Relaxed structures: ZrGaAl2

In ZrGaAl2, one Zr atom in 8 was replaced by Sc or Hf. All runs used one cell of 32 atoms, in which the atoms and the lattice relaxed.

ZrGaAl2 (P4/mmm), relaxed in MS-B86bl (VASP):
{"group": "P4/mmm", "cell": {"a": 4.07, "c": 4.135}, "sites": [["Al", "2e", 0, 0.5, 0.5], ["Ga", "1c", 0.5, 0.5, 0], ["Zr", "1a", 0, 0, 0]]}

Sc substituting for Zr in ZrGaAl2 (P4/mmm), 1 in 8, relaxed in r2SCAN (VASP):
{"group": "I4/mmm", "cell": {"a": 11.506, "c": 8.177}, "sites": [["Al", "16k", 0.1251, 0.3749, 0.25], ["Al", "16m", 0.1246, 0.1246, 0.2489], ["Ga", "8i", 0, 0.2479, 0], ["Ga", "8j", 0, 0.2501, 0.5], ["Sc", "2a", 0, 0, 0], ["Zr", "2b", 0, 0, 0.5], ["Zr", "4c", 0, 0.5, 0], ["Zr", "8h", 0.2494, 0.2494, 0.5]]}

Sc substituting for Zr in ZrGaAl2 (P4/mmm), 1 in 8, relaxed in PBEsol (GPAW):
{"group": "I4/mmm", "cell": {"a": 11.462, "c": 8.186}, "sites": [["Al", "16k", 0.1251, 0.3749, 0.25], ["Al", "16m", 0.1246, 0.1246, 0.2489], ["Ga", "8i", 0, 0.2482, 0], ["Ga", "8j", 0, 0.25, 0.5], ["Sc", "2a", 0, 0, 0], ["Zr", "2b", 0, 0, 0.5], ["Zr", "4c", 0, 0.5, 0], ["Zr", "8h", 0.2494, 0.2494, 0.5]]}

Sc substituting for Zr in ZrGaAl2 (P4/mmm), 1 in 8, relaxed in MS-B86bl (VASP):
{"group": "I4/mmm", "cell": {"a": 11.524, "c": 8.259}, "sites": [["Al", "16k", 0.1251, 0.3749, 0.25], ["Al", "16m", 0.1247, 0.1247, 0.2492], ["Ga", "8i", 0, 0.2494, 0], ["Ga", "8j", 0, 0.25, 0.5], ["Sc", "2a", 0, 0, 0], ["Zr", "2b", 0, 0, 0.5], ["Zr", "4c", 0, 0.5, 0], ["Zr", "8h", 0.2495, 0.2495, 0.5]]}

Hf substituting for Zr in ZrGaAl2 (P4/mmm), 1 in 8, relaxed in r2SCAN (VASP):
{"group": "I4/mmm", "cell": {"a": 11.498, "c": 8.175}, "sites": [["Al", "16k", 0.1252, 0.3748, 0.25], ["Al", "16m", 0.1246, 0.1246, 0.2488], ["Ga", "8i", 0, 0.2488, 0], ["Ga", "8j", 0, 0.25, 0.5], ["Hf", "2a", 0, 0, 0], ["Zr", "2b", 0, 0, 0.5], ["Zr", "4c", 0, 0.5, 0], ["Zr", "8h", 0.2493, 0.2493, 0.5]]}

Hf substituting for Zr in ZrGaAl2 (P4/mmm), 1 in 8, relaxed in PBEsol (GPAW):
{"group": "I4/mmm", "cell": {"a": 11.461, "c": 8.184}, "sites": [["Al", "16k", 0.1251, 0.3749, 0.25], ["Al", "16m", 0.1247, 0.1247, 0.2491], ["Ga", "8i", 0, 0.2493, 0], ["Ga", "8j", 0, 0.25, 0.5], ["Hf", "2a", 0, 0, 0], ["Zr", "2b", 0, 0, 0.5], ["Zr", "4c", 0, 0.5, 0], ["Zr", "8h", 0.2494, 0.2494, 0.5]]}

Hf substituting for Zr in ZrGaAl2 (P4/mmm), 1 in 8, relaxed in MS-B86bl (VASP):
{"group": "I4/mmm", "cell": {"a": 11.511, "c": 8.254}, "sites": [["Al", "16k", 0.1252, 0.3748, 0.25], ["Al", "16m", 0.1245, 0.1245, 0.2487], ["Ga", "8i", 0, 0.2495, 0], ["Ga", "8j", 0, 0.25, 0.5], ["Hf", "2a", 0, 0, 0], ["Zr", "2b", 0, 0, 0.5], ["Zr", "4c", 0, 0.5, 0], ["Zr", "8h", 0.2494, 0.2494, 0.5]]}
